Rb2BiAsO6 (Fm-3m)

Rb2BiAsO6 was derived from CsBiO3 (Pm-3m) by replacing Cs by Rb, then replacing 50% of the Bi by As in an ordered pattern.

Method
Structure relaxed by PBEsol in the program VASP. Relaxed separately: the machine-learned potential MACE-MPA-0 and r2SCAN (VASP).

Computing times, on virtual CPUs of a shared server
Method | k-points | One run
PBEsol (VASP) | 6×6×6 | not given
revPBE (GPAW) | 6×6×6 | 2.3 min on 2 CPUs
r2SCAN (VASP) | 6×6×6 | not given
MACE-MPA-0 | n/a | under 1 s on 1 CPU
One run is the wall time to compute the 10-atom cell from scratch, at fixed geometry with those k-points, plus any analysis of its bands, orbitals and charges, which differs between methods.

The density of states is a broadened average over interpolated bands, and can be 20% or more from the value at the Fermi level itself. The orbitals' densities at the program's own Fermi level add up to more than the PBEsol density of states. Two such values in three are over 10% too low, and some by half. A review of the runs doubts the density of states, as the average over energy may be centred away from the program's own Fermi level.

Structure
The crystal is cubic (Fm-3m). Its primitive cell in fractional coordinates:
a, b, c = 5.768, 5.768, 5.768 Å; α, β, γ = 120°, 60°, 120°
O 0.5197 0.0197 0.5197
O 0.9803 0.4803 0.9803
O 0.5197 0.0197 0.9803
O 0.9803 0.4803 0.5197
O 0.5197 0.4803 0.9803
O 0.9803 0.0197 0.5197
Rb 0 0 0
Rb 0.5 0.5 0.5
As 0.75 0.25 0.75
Bi 0.25 0.75 0.25

Properties
Formation energy (eV/atom): PBEsol gives −1.184, MACE-MPA-0 gives −1.227, r2SCAN gives −1.225
Volume per atom (Å³): PBEsol gives 13.57, MACE-MPA-0 gives 15.32, r2SCAN gives 13.46
Bulk modulus (GPa): PBEsol gives 75, MACE-MPA-0 gives 60
Density of states within 0.4 eV of E_F (states/eV per atom): PBEsol gives 0.48, r2SCAN gives 0.40

It has no band gap in PBEsol, and the states at the Fermi level are mainly O p. In GPAW, PBEsol gives a bulk modulus of 105 GPa and a density of states within 0.4 eV of E_F of 0.43 states/eV per atom. RevPBE in the program GPAW disagrees on the density of states within 0.4 eV of E_F, giving 0.77 states/eV per atom.

Stability
At 0 K, PBEsol finds no imaginary vibration at the zone centre, though MACE-MPA-0 finds it unstable, with imaginary vibration at the zone centre (down to 40i cm⁻¹). Its PBEsol energy of mixing from RbBiO3 and RbAsO3 in the Pm-3m structure is −51 meV/atom.